Relaxed structures: MgCd2S3

One point defect at a time was put into MgCd2S3: Mg vacancy (site 2 of 2); S vacancy (site 2 of 6); Cd vacancy (site 4 of 4). The perfect cell has 36 atoms. Its lattice was held, and the atoms relaxed.

A neutral Mg vacancy (site 2 of 2) in MgCd2S3 (Cm), 36-atom cell, spin-polarized, relaxed in r2SCAN:
35
Lattice="2.5434 0 -9.4254 -7.5651 -6.1746 -0.0061 -7.5651 6.1746 -0.0061" pbc="T T T"
Cd -8.488 0.007 -8.927
Cd -0.922 2.051 -8.921
Cd -0.942 -2.058 -8.847
Cd -4.468 -4.103 -8.36
Cd -4.468 -0.013 -8.36
Cd -4.468 4.116 -8.39
S -4.592 -2.058 -6.911
S -12.194 -0.009 -6.898
S -4.629 2.067 -6.892
S -8.188 -4.106 -6.414
S -8.188 -0.01 -6.414
S -8.294 4.116 -6.358
Cd -6.822 -2.058 -5.758
Cd -6.929 2.099 -5.75
Cd 0.636 -0.041 -5.744
Mg -10.361 -0.012 -5.252
Mg -2.795 2.07 -5.245
S -10.452 -2.058 -3.86
S -2.874 0.126 -3.78
S -10.44 1.932 -3.786
S -14.07 0.005 -3.251
S -6.523 -2.058 -3.238
S -6.504 2.053 -3.245
Cd -5.122 -4.098 -2.691
Cd -5.122 -0.018 -2.691
Cd -5.145 4.116 -2.677
Mg -8.709 -2.058 -2.113
Mg -1.115 -0.013 -2.097
Mg -8.68 2.071 -2.103
S -8.817 -4.114 -0.752
S -8.817 -0.002 -0.752
S -8.844 4.116 -0.732
S -12.336 -2.058 -0.17
S -4.78 -0.002 -0.163
S -12.346 2.06 -0.169

A neutral Mg vacancy (site 2 of 2) in MgCd2S3 (Cm), 36-atom cell, spin-polarized, relaxed in PBEsol (doubtful):
35
Lattice="2.521 0 -9.358 -7.5096 -6.14 -0.0091 -7.5096 6.14 -0.0091" pbc="T T T"
Cd -8.434 0.014 -8.855
Cd -0.919 -2.047 -8.762
Cd -0.924 2.033 -8.846
Cd -4.443 -4.056 -8.292
Cd -4.443 -0.037 -8.292
Cd -4.434 4.093 -8.33
S -12.11 -0.003 -6.873
S -4.6 2.05 -6.864
S -4.526 -2.047 -6.829
S -8.112 -4.087 -6.365
S -8.112 -0.006 -6.365
S -8.273 4.093 -6.296
Cd -6.755 -2.047 -5.727
Cd 0.631 -0.069 -5.722
Cd -6.879 2.116 -5.731
Mg -10.297 0.017 -5.196
Mg -2.788 2.03 -5.187
S -10.393 -2.047 -3.837
S -2.865 0.039 -3.805
S -10.375 2.008 -3.814
S -6.467 -2.047 -3.22
S -13.957 0.012 -3.247
S -6.448 2.035 -3.238
Cd -5.062 -4.076 -2.681
Cd -5.062 -0.017 -2.681
Cd -5.119 4.093 -2.66
Mg -8.657 -2.047 -2.094
Mg -1.136 -0.014 -2.102
Mg -8.645 2.061 -2.111
S -8.756 -4.096 -0.73
S -8.756 0.003 -0.73
S -8.774 4.093 -0.716
S -12.24 -2.047 -0.171
S -4.744 -0.01 -0.16
S -12.254 2.056 -0.169

A neutral S vacancy (site 2 of 6) in MgCd2S3 (Cm), 36-atom cell, relaxed in r2SCAN:
35
Lattice="2.5434 0 -9.4254 -7.5651 -6.1746 -0.0061 -7.5651 6.1746 -0.0061" pbc="T T T"
Cd -0.873 -2.058 -8.989
Cd -8.533 0.155 -8.785
Cd -0.968 1.903 -8.779
Cd -4.439 -4.052 -8.397
Cd -4.439 -0.064 -8.397
Cd -4.371 4.116 -8.438
S -12.058 0.004 -6.954
S -4.493 2.054 -6.948
S -4.565 -2.058 -6.841
S -8.071 4.116 -6.472
S -8.096 -4.014 -6.292
S -8.096 -0.102 -6.292
Cd 0.776 0.036 -5.765
Cd -6.789 2.023 -5.771
Mg -2.667 -2.058 -5.278
Cd -6.632 -2.058 -5.219
Mg -10.313 0.024 -5.195
Mg -2.748 2.034 -5.189
S -10.543 -2.058 -3.861
S -2.899 -0.044 -3.87
S -10.464 2.102 -3.876
S -14.037 0.175 -3.255
S -6.472 1.883 -3.248
Cd -5.312 -3.62 -2.889
Cd -5.312 -0.496 -2.889
Cd -5.341 4.116 -2.771
Mg -1.128 0.029 -2.16
Mg -8.693 2.029 -2.166
Mg -9.762 -2.058 -1.558
S -8.719 4.116 -0.817
S -8.867 -4.152 -0.707
S -8.867 0.036 -0.707
S -12.125 -2.058 -0.274
S -4.808 -0.068 -0.313
S -12.374 2.126 -0.319

A neutral S vacancy (site 2 of 6) in MgCd2S3 (Cm), 36-atom cell, relaxed in PBEsol:
35
Lattice="2.521 0 -9.358 -7.5096 -6.14 -0.0091 -7.5096 6.14 -0.0091" pbc="T T T"
Cd -0.874 -2.047 -8.925
Cd -8.474 0.148 -8.732
Cd -0.964 1.898 -8.723
Cd -4.348 4.093 -8.374
Cd -4.401 -4.031 -8.337
Cd -4.401 -0.062 -8.337
S -11.986 0.006 -6.921
S -4.477 2.04 -6.912
S -4.545 -2.047 -6.806
S -8 4.093 -6.436
S -8.03 -3.99 -6.255
S -8.03 -0.104 -6.255
Cd 0.764 0.036 -5.725
Cd -6.745 2.011 -5.734
Cd -6.583 -2.047 -5.196
Mg -2.649 -2.047 -5.25
Mg -10.246 0.029 -5.169
Mg -2.737 2.018 -5.16
S -10.476 -2.047 -3.84
S -2.893 -0.048 -3.838
S -10.403 2.095 -3.847
S -13.92 0.177 -3.243
S -6.411 1.87 -3.234
Cd -5.275 -3.597 -2.872
Cd -5.275 -0.497 -2.872
Cd -5.297 4.093 -2.745
Mg -8.627 2.021 -2.15
Mg -1.118 0.025 -2.141
Mg -9.678 -2.047 -1.549
S -8.659 4.093 -0.799
S -8.797 -4.134 -0.687
S -8.797 0.041 -0.687
S -12.053 -2.047 -0.266
S -4.771 -0.067 -0.315
S -12.281 2.114 -0.324

A neutral Cd vacancy (site 4 of 4) in MgCd2S3 (Cm), 36-atom cell, spin-polarized, relaxed in r2SCAN:
35
Lattice="2.5434 0 -9.4254 -7.5651 -6.1746 -0.0061 -7.5651 6.1746 -0.0061" pbc="T T T"
Cd -0.995 -2.112 -8.912
Cd -8.56 0.054 -8.918
Cd -0.851 2.058 -8.907
Cd -4.475 -0.032 -8.384
Cd -4.475 4.149 -8.384
S -4.567 -2.05 -6.89
S -12.132 -0.008 -6.896
S -4.594 2.058 -6.901
S -8.205 -4.116 -6.392
S -8.182 -0.01 -6.402
S -8.182 4.126 -6.402
Cd -6.819 -2.075 -5.788
Cd 0.746 0.017 -5.782
Cd -6.869 2.058 -5.752
Mg -2.785 -2.079 -5.217
Mg -10.35 0.021 -5.223
Mg -2.799 2.058 -5.208
S -10.458 -2.053 -3.859
S -2.892 -0.006 -3.853
S -10.472 2.058 -3.817
S -6.508 -2.053 -3.257
S -14.073 -0.005 -3.263
S -6.515 2.058 -3.237
Cd -5.143 -0.001 -2.655
Cd -5.143 4.118 -2.655
Cd -5.174 -4.116 -2.584
Mg -8.692 -2.042 -2.111
Mg -1.126 -0.016 -2.105
Mg -8.701 2.058 -2.1
S -8.852 -4.116 -0.834
S -8.855 0.012 -0.739
S -8.855 4.104 -0.739
S -12.328 -2.073 -0.153
S -4.763 0.015 -0.147
S -12.492 2.058 -0.084

A neutral Cd vacancy (site 4 of 4) in MgCd2S3 (Cm), 36-atom cell, spin-polarized, relaxed in PBEsol (doubtful):
35
Lattice="2.521 0 -9.358 -7.5096 -6.14 -0.0091 -7.5096 6.14 -0.0091" pbc="T T T"
Cd -0.989 -2.125 -8.869
Cd -8.499 0.078 -8.878
Cd -0.837 2.047 -8.86
Cd -4.444 -0.052 -8.303
Cd -4.444 4.145 -8.303
S -4.549 -2.097 -6.895
S -12.059 0.05 -6.904
S -4.577 2.047 -6.871
S -8.142 -4.093 -6.357
S -8.119 -0.014 -6.373
S -8.119 4.108 -6.373
Cd -6.756 -2.063 -5.765
Cd 0.754 0.016 -5.756
Cd -6.83 2.047 -5.725
Mg -2.798 -2.065 -5.2
Mg -10.307 0.018 -5.209
Mg -2.795 2.047 -5.168
S -10.392 -2.037 -3.825
S -2.882 -0.01 -3.816
S -10.404 2.047 -3.795
S -13.959 0.006 -3.257
S -6.449 -2.052 -3.247
S -6.452 2.047 -3.229
Cd -5.112 -0.009 -2.631
Cd -5.112 4.103 -2.631
Cd -5.117 -4.093 -2.54
Mg -8.631 -2.055 -2.075
Mg -1.122 0.009 -2.066
Mg -8.637 2.047 -2.083
S -8.738 -4.093 -0.758
S -8.778 0.009 -0.719
S -8.778 4.085 -0.719
S -12.236 -2.055 -0.15
S -4.726 0.008 -0.141
S -12.434 2.047 -0.066
